Relaxed structures: Hf6ZrCN6

One point defect at a time was put into Hf6ZrCN6: C-on-N antisite (site 2 of 6); N vacancy (site 3 of 6). The perfect cell has 56 atoms. Its lattice was held, and the atoms relaxed.

Hf6ZrCN6 (R3m), relaxed in r2SCAN:
{"group": "R3m", "cell": {"a": 3.217, "c": 55.236}, "sites": [["C", "3a", 0, 0, 0.5004], ["Hf", "3a", 0, 0, 0.1432], ["Hf", "3a", 0, 0, 0.2858], ["Hf", "3a", 0, 0, 0.5722], ["Hf", "3a", 0, 0, 0.714], ["Hf", "3a", 0, 0, 0.8572], ["Hf", "3a", 0, 0, 0.9996], ["N", "3a", 0, 0, 0.0699], ["N", "3a", 0, 0, 0.2155], ["N", "3a", 0, 0, 0.3566], ["N", "3a", 0, 0, 0.643], ["N", "3a", 0, 0, 0.7857], ["N", "3a", 0, 0, 0.9289], ["Zr", "3a", 0, 0, 0.4279]]}

Hf6ZrCN6 (R3m), relaxed in PBEsol:
{"group": "R3m", "cell": {"a": 3.199, "c": 54.897}, "sites": [["C", "3a", 0, 0, 0.5003], ["Hf", "3a", 0, 0, 0.1431], ["Hf", "3a", 0, 0, 0.2859], ["Hf", "3a", 0, 0, 0.5722], ["Hf", "3a", 0, 0, 0.714], ["Hf", "3a", 0, 0, 0.8573], ["Hf", "3a", 0, 0, 0.9997], ["N", "3a", 0, 0, 0.0702], ["N", "3a", 0, 0, 0.2154], ["N", "3a", 0, 0, 0.3567], ["N", "3a", 0, 0, 0.6429], ["N", "3a", 0, 0, 0.7856], ["N", "3a", 0, 0, 0.9289], ["Zr", "3a", 0, 0, 0.4279]]}

A neutral C-on-N antisite (site 2 of 6) in Hf6ZrCN6 (R3m), 56-atom cell, relaxed in r2SCAN:
{"group": "R3m", "cell": {"a": 6.435, "c": 55.236}, "sites": [["C", "3a", 0, 0, 0.0711], ["C", "3a", 0, 0, 0.4997], ["C", "9b", 0.0001, 0.5, 0.4997], ["Hf", "3a", 0, 0, 0.0004], ["Hf", "3a", 0, 0, 0.1429], ["Hf", "3a", 0, 0, 0.2859], ["Hf", "3a", 0, 0, 0.4278], ["Hf", "3a", 0, 0, 0.7141], ["Hf", "3a", 0, 0, 0.8568], ["Hf", "9b", 0.0001, 0.5001, 0.8569], ["Hf", "9b", 0.0002, 0.5001, 0.286], ["Hf", "9b", 0.0003, 0.5001, 0.1429], ["Hf", "9b", 0.0043, 0.5022, 0.7142], ["Hf", "9b", 0.1674, 0.3348, 0.3335], ["Hf", "9b", 0.1686, 0.3371, 0.7611], ["N", "3a", 0, 0, 0.2143], ["N", "3a", 0, 0, 0.3566], ["N", "3a", 0, 0, 0.6433], ["N", "3a", 0, 0, 0.7848], ["N", "3a", 0, 0, 0.93], ["N", "9b", 0.0001, 0.5, 0.93], ["N", "9b", 0.0002, 0.5001, 0.0711], ["N", "9b", 0.0019, 0.501, 0.3568], ["N", "9b", 0.1667, 0.3333, 0.5477], ["N", "9b", 0.1671, 0.3341, 0.9767], ["N", "9b", 0.1678, 0.3355, 0.1181], ["Zr", "3a", 0, 0, 0.5721], ["Zr", "9b", 0.1667, 0.3334, 0.9054]]}

A neutral C-on-N antisite (site 2 of 6) in Hf6ZrCN6 (R3m), 56-atom cell, relaxed in PBEsol:
{"group": "R3m", "cell": {"a": 6.398, "c": 54.897}, "sites": [["C", "3a", 0, 0, 0.0711], ["C", "3a", 0, 0, 0.4998], ["C", "9b", 0, 0.5, 0.4998], ["Hf", "3a", 0, 0, 0.0003], ["Hf", "3a", 0, 0, 0.1428], ["Hf", "3a", 0, 0, 0.2859], ["Hf", "3a", 0, 0, 0.4279], ["Hf", "3a", 0, 0, 0.7141], ["Hf", "3a", 0, 0, 0.8569], ["Hf", "9b", 0.0001, 0.5001, 0.286], ["Hf", "9b", 0.0001, 0.5001, 0.857], ["Hf", "9b", 0.0003, 0.5002, 0.1429], ["Hf", "9b", 0.0027, 0.5013, 0.7142], ["Hf", "9b", 0.1672, 0.3343, 0.3335], ["Hf", "9b", 0.168, 0.3359, 0.7612], ["N", "3a", 0, 0, 0.2144], ["N", "3a", 0, 0, 0.3566], ["N", "3a", 0, 0, 0.6432], ["N", "3a", 0, 0, 0.7849], ["N", "3a", 0, 0, 0.9298], ["N", "9b", 0, 0.5, 0.2144], ["N", "9b", 0.0001, 0.5, 0.0711], ["N", "9b", 0.0001, 0.5, 0.9298], ["N", "9b", 0.0013, 0.5006, 0.3569], ["N", "9b", 0.1669, 0.3338, 0.9766], ["N", "9b", 0.1675, 0.3349, 0.1182], ["Zr", "3a", 0, 0, 0.5721], ["Zr", "9b", "1/6", 0.3333, 0.9054]]}

A neutral N vacancy (site 3 of 6) in Hf6ZrCN6 (R3m), 56-atom cell, relaxed in r2SCAN:
{"group": "R3m", "cell": {"a": 6.435, "c": 55.236}, "sites": [["C", "3a", 0, 0, 0.4993], ["C", "9b", 0.1667, 0.3334, 0.833], ["Hf", "3a", 0, 0, 0.0004], ["Hf", "3a", 0, 0, 0.1426], ["Hf", "3a", 0, 0, 0.2862], ["Hf", "3a", 0, 0, 0.4283], ["Hf", "3a", 0, 0, 0.7141], ["Hf", "3a", 0, 0, 0.8563], ["Hf", "9b", 0.0007, 0.5004, 0.2861], ["Hf", "9b", 0.0012, 0.5006, 0.8567], ["Hf", "9b", 0.0064, 0.5032, 0.1428], ["Hf", "9b", 0.1671, 0.3342, 0.3337], ["Hf", "9b", 0.1677, 0.3353, 0.0476], ["Hf", "9b", 0.1682, 0.3364, 0.7611], ["N", "3a", 0, 0, 0.0713], ["N", "3a", 0, 0, 0.2143], ["N", "3a", 0, 0, 0.3571], ["N", "3a", 0, 0, 0.6434], ["N", "3a", 0, 0, 0.93], ["N", "9b", 0.0006, 0.5003, 0.6434], ["N", "9b", 0.0009, 0.5005, 0.93], ["N", "9b", 0.0022, 0.5011, 0.0708], ["N", "9b", 0.1667, 0.3334, 0.1179], ["N", "9b", 0.1668, 0.3336, 0.5477], ["N", "9b", 0.1671, 0.3343, 0.6905], ["Zr", "3a", 0, 0, 0.5721], ["Zr", "9b", 0.0003, 0.5001, 0.5721]]}

A neutral N vacancy (site 3 of 6) in Hf6ZrCN6 (R3m), 56-atom cell, relaxed in PBEsol:
{"group": "R3m", "cell": {"a": 6.398, "c": 54.897}, "sites": [["C", "3a", 0, 0, 0.4993], ["C", "9b", 0.0003, 0.5001, 0.4997], ["Hf", "3a", 0, 0, 0.0003], ["Hf", "3a", 0, 0, 0.1426], ["Hf", "3a", 0, 0, 0.2861], ["Hf", "3a", 0, 0, 0.4282], ["Hf", "3a", 0, 0, 0.7142], ["Hf", "3a", 0, 0, 0.8565], ["Hf", "9b", 0.0005, 0.5003, 0.2861], ["Hf", "9b", 0.0012, 0.5006, 0.8568], ["Hf", "9b", 0.0067, 0.5033, 0.1429], ["Hf", "9b", 0.1669, 0.3339, 0.3336], ["Hf", "9b", 0.1675, 0.3349, 0.0476], ["Hf", "9b", 0.1692, 0.3384, 0.761], ["N", "3a", 0, 0, 0.0713], ["N", "3a", 0, 0, 0.2144], ["N", "3a", 0, 0, 0.3571], ["N", "3a", 0, 0, 0.6433], ["N", "3a", 0, 0, 0.9297], ["N", "9b", 0.0005, 0.5003, 0.6433], ["N", "9b", 0.0006, 0.5003, 0.9298], ["N", "9b", 0.0006, 0.5003, 0.071], ["N", "9b", 0.1668, 0.3335, 0.5478], ["N", "9b", 0.1668, 0.3337, 0.118], ["N", "9b", 0.1669, 0.3337, 0.6905], ["Zr", "3a", 0, 0, 0.5721], ["Zr", "9b", 0.0001, 0.5001, 0.572]]}
